Relaxed structures: GeSb2Se2Te2

In GeSb2Se2Te2, one Sb atom in 8 (next to 6 Se) was replaced by Mn or Cd. All runs used one cell of 28 atoms, in which the atoms and the lattice relaxed.

Mn substituting for Sb (next to 6 Se) in GeSb2Se2Te2 (R3m), 1 in 8, spin-polarized, relaxed in rev-vdW-DF2 (VASP):
{"group": "R3m", "cell": {"a": 8.229, "c": 39.791}, "sites": [["Ge", "3a", 0, 0, 0.5768], ["Ge", "9b", 0.0034, 0.5017, 0.5755], ["Mn", "3a", 0, 0, 0.9995], ["Sb", "3a", 0, 0, 0.4209], ["Sb", "9b", 0.1674, 0.3348, 0.3302], ["Sb", "9b", 0.1684, 0.3369, 0.7548], ["Se", "3a", 0, 0, 0.2913], ["Se", "3a", 0, 0, 0.7087], ["Se", "9b", 0.0197, 0.5098, 0.7062], ["Se", "9b", 0.1767, 0.3534, 0.6281], ["Te", "3a", 0, 0, 0.1342], ["Te", "3a", 0, 0, 0.8703], ["Te", "9b", 0.0029, 0.5015, 0.1327], ["Te", "9b", 0.1677, 0.3353, 0.2052]]}

Cd substituting for Sb (next to 6 Se) in GeSb2Se2Te2 (R3m), 1 in 8, relaxed in rev-vdW-DF2 (VASP) (doubtful):
{"group": "R3m", "cell": {"a": 8.26, "c": 40.071}, "sites": [["Cd", "3a", 0, 0, 0.9977], ["Ge", "3a", 0, 0, 0.5759], ["Ge", "9b", 0.0015, 0.5007, 0.575], ["Sb", "3a", 0, 0, 0.4215], ["Sb", "9b", 0.1676, 0.3353, 0.3307], ["Sb", "9b", 0.1682, 0.3364, 0.7551], ["Se", "3a", 0, 0, 0.2919], ["Se", "3a", 0, 0, 0.709], ["Se", "9b", 0.0072, 0.5036, 0.7082], ["Se", "9b", 0.1667, 0.3335, 0.6264], ["Te", "3a", 0, 0, 0.1338], ["Te", "3a", 0, 0, 0.871], ["Te", "9b", 0.0017, 0.5008, 0.1328], ["Te", "9b", 0.1668, 0.3336, 0.2049]]}
